Computed properties of Ni4Zn3Al (I4/mmm)

This crystal was modelled from Pt4Zn3Al (I4/mmm) by replacing Pt by Ni.

How was it computed?
r2SCAN: meta-GGA DFT (our DFT code), gave the structure
HSE06: hybrid DFT (our DFT code), relaxed for itself
PBEsol: plane-wave DFT (our DFT code), relaxed for itself
SevenNet-l3i5: machine-learned potential, relaxed for itself

Computing times, on virtual CPUs of a shared AMD EPYC server
Method | k-points | One run
r2SCAN (our DFT code) | 9×9×9 | 63 s on 1 CPU
PBEsol (our DFT code) | 9×9×9 | 33 s on 1 CPU
r2SCAN (our DFT code, second run) | 9×9×9 | 31 s on 1 CPU
HSE06 (our DFT code) | 7×7×7 | 32 s on 6 CPUs
SevenNet-l3i5 | n/a | 1.2 s on 1 CPU
PBEsol+DMFT (w2dynamics) | 12×12×12 | not given
One run is the wall time to compute the 8-atom cell from scratch, at fixed geometry with those k-points, plus any analysis of its bands, orbitals and charges, which differs between methods. DMFT's k-points and times are for primitive cells, which can have fewer atoms, and one run covers its bands and all the iterations of its loop.

The properties listed below are for a state with no moment on Ni. HSE06 tends to make a metal's bands too wide and its moments too large, so a GGA is often nearer to measurement. The density of states is a broadened average over interpolated bands, and can be 20% or more from the value at the Fermi level itself.

Where are the atoms?
Tetragonal, I4/mmm (No. 139), with a = 3.788 Å, c = 12.945 Å
Al 2b (0, 0, 1/2)
Zn 2a (0, 0, 0), 4e (0, 0, 0.2494)
Ni 8g (0, 1/2, 0.1236)

What does the calculation predict?
Property | r2SCAN | HSE06 | PBEsol | SevenNet-l3i5
Formation energy (eV/atom) | −0.356 | −0.376 | −0.373 | −0.371
Volume per atom (Å³) | 11.61 | 11.80 | 11.53 | 12.09
Bulk modulus (GPa) | n/a | 157 | 173 | 156
Density of states at E_F (states/eV per atom) | 0.34 | 0.27 | 0.36 | n/a
Shear modulus (GPa) | n/a | 72 | 76 | 37
Debye temperature from elasticity (K) | n/a | 437 | 447 | 318
Highest phonon at Γ (cm⁻¹) | 336 | 324 | 335 | 301

It has no band gap in r2SCAN. It has none in HSE06 either. Local-orbital WC in the program SIESTA has no result, as it relaxes the crystal to another structure. Dynamical mean-field theory (PBEsol+DMFT in w2dynamics; U = 8.5 eV and J = 0.93 eV on Ni d) describes the paramagnet at 600 K. Such results depend on U and J. The paramagnet is a Fermi liquid. It has a mass enhancement of 1.2 and no large unscreened d moment.

What is known of its stability?
At 0 K, r2SCAN finds no imaginary vibration at the zone centre.